Relaxed structures: TaW

Films of TaW with (100) faces were cut to different thicknesses. Each has the bulk's composition, and bare surfaces. The in-plane lattice was held at the bulk's, and all atoms relaxed.

The (100) surface of TaW (Cmmm), 4.8 Å film, relaxed in PBEsol:
6
Lattice="4.5632 0 0 0 4.5136 0 0 0 16.204" pbc="T T F"
Ta 2.282 0 6.653
W 0 2.257 6.763
Ta 0 0 8.102
W 2.282 2.257 8.102
W 0 2.257 9.441
Ta 2.282 0 9.551

The (100) surface of TaW (Cmmm), 8.0 Å film, relaxed in PBEsol:
10
Lattice="4.5632 0 0 0 4.5136 0 0 0 19.4081" pbc="T T F"
Ta 2.282 0 6.581
W 0 2.257 6.762
Ta 0 0 8.071
W 2.282 2.257 8.069
Ta 2.282 0 9.704
W 0 2.257 9.704
Ta 0 0 11.337
W 2.282 2.257 11.339
W 0 2.257 12.646
Ta 2.282 0 12.827

The (100) surface of TaW (Cmmm), 11.2 Å film, relaxed in PBEsol:
14
Lattice="4.5632 0 0 0 4.5136 0 0 0 22.6121" pbc="T T F"
Ta 2.282 0 6.561
W 0 2.257 6.737
Ta 0 0 8.076
W 2.282 2.257 8.055
Ta 2.282 0 9.7
W 0 2.257 9.729
Ta 0 0 11.306
W 2.282 2.257 11.306
Ta 2.282 0 12.912
W 0 2.257 12.883
Ta 0 0 14.536
W 2.282 2.257 14.557
W 0 2.257 15.875
Ta 2.282 0 16.051

The (100) surface of TaW (Cmmm), 14.4 Å film, relaxed in PBEsol:
18
Lattice="4.5632 0 0 0 4.5136 0 0 0 25.8161" pbc="T T F"
Ta 2.282 0 6.551
W 0 2.257 6.734
Ta 0 0 8.082
W 2.282 2.257 8.054
Ta 2.282 0 9.685
W 0 2.257 9.717
Ta 0 0 11.325
W 2.282 2.257 11.309
Ta 2.282 0 12.908
W 0 2.257 12.908
Ta 0 0 14.492
W 2.282 2.257 14.508
Ta 2.282 0 16.132
W 0 2.257 16.099
Ta 0 0 17.734
W 2.282 2.257 17.762
W 0 2.257 19.082
Ta 2.282 0 19.265
